Relaxed structures: HfC

Films of HfC with (110) faces were cut to different thicknesses. Each has the bulk's composition, and bare surfaces. The in-plane lattice was held at the bulk's, and all atoms relaxed.

The (110) surface of HfC (Fm-3m), 11.5 Å film, relaxed in PBE (VASP):
14
Lattice="3.286 0 0 0 4.6471 0 0 0 22.8791" pbc="T T F"
C 1.643 0 6.558
Hf 1.643 2.324 6.654
Hf 0 0 8.131
C 0 2.324 8.087
C 1.643 0 9.794
Hf 1.643 2.324 9.834
Hf 0 0 11.44
C 0 2.324 11.44
Hf 1.643 2.324 13.045
C 1.643 0 13.085
Hf 0 0 14.748
C 0 2.324 14.792
Hf 1.643 2.324 16.225
C 1.643 0 16.321
